Relaxed structures: Fe2CoNi

The amount of Zn in Fe2CoNi was varied, by putting it in place of one Co atom in cells of 32 and 16 atoms. In each cell the atoms and the lattice relaxed.

Fe2CoNi (P4/mmm), spin-polarized, relaxed in PBE (VASP):
{"group": "P4/mmm", "cell": {"a": 2.905, "c": 5.458}, "sites": [["Co", "1c", 0.5, 0.5, 0], ["Fe", "2g", 0, 0, 0.2487], ["Ni", "1d", 0.5, 0.5, 0.5]]}

Zn substituting for Co in Fe2CoNi (P4/mmm), 12.5% Zn, spin-polarized, relaxed in PBE (VASP):
{"group": "I4/mmm", "cell": {"a": 8.279, "c": 10.813}, "sites": [["Co", "2b", 0, 0, 0.5], ["Co", "4c", 0, 0.5, 0], ["Co", "8h", 0.249, 0.249, 0], ["Fe", "16n", 0, 0.2488, 0.3763], ["Fe", "16n", 0, 0.2554, 0.1265], ["Ni", "4d", 0, 0.5, 0.25], ["Ni", "4e", 0, 0, 0.2482], ["Ni", "8f", 0.25, 0.25, 0.25], ["Zn", "2a", 0, 0, 0]]}

Zn substituting for Co in Fe2CoNi (P4/mmm), 25% Zn, spin-polarized, relaxed in PBE (VASP):
{"group": "I4/mmm", "cell": {"a": 5.873, "c": 10.82}, "sites": [["Co", "2b", 0, 0, 0.5], ["Co", "4c", 0, 0.5, 0], ["Fe", "16m", 0.2436, 0.2436, 0.3744], ["Ni", "4d", 0, 0.5, 0.25], ["Ni", "4e", 0, 0, 0.2432], ["Zn", "2a", 0, 0, 0]]}
